Computed properties of Au2In (Cmc21)

Au2In was derived from Au2Al (Cmc21) by replacing Al by In.

How was it computed?
Structure relaxed by r2SCAN in our DFT code. Relaxed separately: the hybrid HISS (our DFT code).

Computing times, on virtual CPUs of a shared AMD EPYC server
Method | k-points | One run
r2SCAN (our DFT code) | 13×13×6 | 4.3 min on 1 CPU
r2SCAN+SOC (our DFT code) | 13×13×6 | 3.2 min on 4 CPUs
HISS (our DFT code) | 11×11×5 | 2.7 min on 12 CPUs
One run is the wall time to compute the 6-atom cell from scratch, at fixed geometry with those k-points, plus any analysis of its bands, orbitals and charges, which differs between methods.

The plasma energy is the unscreened one, from the bands' slopes on the Fermi surface, which was sampled on a fine grid of its own, and not on the k-mesh. It is not the plasmon's energy, which is shifted by transitions between bands. Among metals that have been measured, Drude fits to optical data mostly come within 10% of such values for simple and noble metals. They are up to about 40% lower for transition metals and their compounds, and lower still for strongly correlated ones. The mean over directions is a root mean square. Spin-orbit coupling can matter with Au: in tests on metals with 5d elements, it lowered the plasma energy by 5% typically and 17% at most. The product ρλ of resistivity and mean free path follows from the Fermi surface alone, which was sampled on a fine grid of its own, and not on the k-mesh. It assumes one mean free path λ for all electrons, and gives neither ρ nor λ by itself. The smaller it is, the less resistivity a thin film's or wire's surfaces add. As a guide to real films it is rough: among metals that have been measured, fits to resistivity against thickness match it for some, and are larger for most, at times tenfold. The mean over directions is a harmonic one. Spin-orbit coupling can matter with Au: in tests on W and Pt, it raised ρλ by 10 to 25%. HISS tends to make a metal's bands too wide and its moments too large, so a GGA is often nearer to measurement. HISS is a doubly range-separated hybrid on PBE, with exact exchange only at middle range.

Where are the atoms?
The crystal is orthorhombic (Cmc21). Its primitive cell in extended XYZ format, in Å:
6
Lattice="1.8615 -4.7208 0 1.8615 4.7208 0 0 0 6.8513" pbc="T T T"
In 1.862 -1.601 5.423
In 1.862 1.601 1.998
Au 1.862 -4.051 0.037
Au 1.862 4.051 3.463
Au 1.862 -1.116 1.302
Au 1.862 1.116 4.727

What is known of its stability?
At 0 K, the machine-learned potential PET-OMat-S finds no imaginary vibration in a supercell of 48 atoms.

What does the calculation predict?
Method | Formation energy (eV/atom) | Volume per atom (Å³) | Drude plasma energy (mean over directions), in eV | Resistivity times mean free path, ρλ (mean over directions), in 10⁻¹⁶ Ω m²
r2SCAN | −0.187 | 20.07 | 6.82 | 12.9
HISS | n/a | 19.61 | n/a | n/a

It has no band gap in r2SCAN. It has none in HISS either. Local-orbital WC in the program SIESTA has no result, as it relaxes the crystal to another structure. The hybrid HSE06 in our DFT code has no result, as it relaxes the crystal to another structure.